Relaxed structures: TiAs

A uniaxial stress strained TiAs along [1-100]. Positive strain is tensile. The atoms and the rest of the lattice relaxed, so that the only stress is the imposed one.

TiAs (P63/mmc), -0.5% uniaxial strain along [1-100], relaxed in PBE (Quantum ESPRESSO):
{"group": "Cmcm", "cell": {"a": 3.658, "b": 6.296, "c": 12.122}, "sites": [["As", "4a", 0, 0, 0], ["As", "4c", 0, 0.3321, 0.25], ["Ti", "8f", 0, 0.3339, 0.6173]]}

TiAs (P63/mmc), -1% uniaxial strain along [1-100], relaxed in PBE (Quantum ESPRESSO):
{"group": "Cmcm", "cell": {"a": 3.662, "b": 6.265, "c": 12.143}, "sites": [["As", "4a", 0, 0, 0], ["As", "4c", 0, 0.3309, 0.25], ["Ti", "8f", 0, 0.3346, 0.6174]]}

TiAs (P63/mmc), -1.5% uniaxial strain along [1-100], relaxed in PBE (Quantum ESPRESSO):
{"group": "Cmcm", "cell": {"a": 3.666, "b": 6.233, "c": 12.165}, "sites": [["As", "4a", 0, 0, 0], ["As", "4c", 0, 0.3297, 0.25], ["Ti", "8f", 0, 0.3352, 0.6174]]}

TiAs (P63/mmc), -1.5% uniaxial strain along [1-100], other dimensions held, relaxed in PBE (Quantum ESPRESSO):
{"group": "Cmcm", "cell": {"a": 3.654, "b": 6.233, "c": 12.1}, "sites": [["As", "4a", 0, 0, 0], ["As", "4c", 0, 0.3303, 0.25], ["Ti", "8f", 0, 0.3349, 0.6174]]}
